Computed properties of AlSbO2Se2 (Cmmm)

This crystal was derived from AlTaO2Se2 (Cmmm; itself made from VO2 by substitution) by replacing Ta by Sb.

The geometry is from PBEsol (VASP, 520 eV cutoff) under symmetry constraints. Values from the machine-learned potential PET-OMat-S follow a separate relaxation.

Computing times, on virtual CPUs of a shared server
Method | k-points | One run
PBEsol (VASP) | 7×7×11 | 82 s on 1 CPU
TPSS (VASP) | 7×7×11 | 4.8 min on 1 CPU
HSE03 (VASP) | 4×4×6 | 3.2 min on 12 CPUs
PET-OMat-S | n/a | under 1 s on 1 CPU
One run is the wall time to compute the 6-atom cell from scratch, at fixed geometry with those k-points, plus any analysis of its bands, orbitals and charges, which differs between methods.

A machine-learned potential finds that this structure, once disturbed, distorts and gains at least 219 meV per atom. The density of states is a broadened average over interpolated bands, and can be 20% or more from the value at the Fermi level itself.

The crystal is orthorhombic (Cmmm). Its primitive cell in POSCAR format:
AlSbO2Se2
1.0
4.5905 -3.0359 0
4.5905 3.0359 0
0 0 3.6388
O Al Se Sb
2 1 2 1
Direct
0.7072 0.2928 0
0.2928 0.7072 0
0 0 0
0.7964 0.7964 0.5
0.2036 0.2036 0.5
0.5 0.5 0.5

Property | PBEsol | PET-OMat-S
Formation energy (eV/atom) | −1.003 | n/a
Volume per atom (Å³) | 16.90 | 17.54
Density of states at E_F (states/eV per atom) | 0.36 | n/a

It has no band gap in PBEsol, and the states at the Fermi level are mainly Se p and O p.

At 0 K, PET-OMat-S finds it unstable, with imaginary vibration at the zone centre (down to 118i cm⁻¹).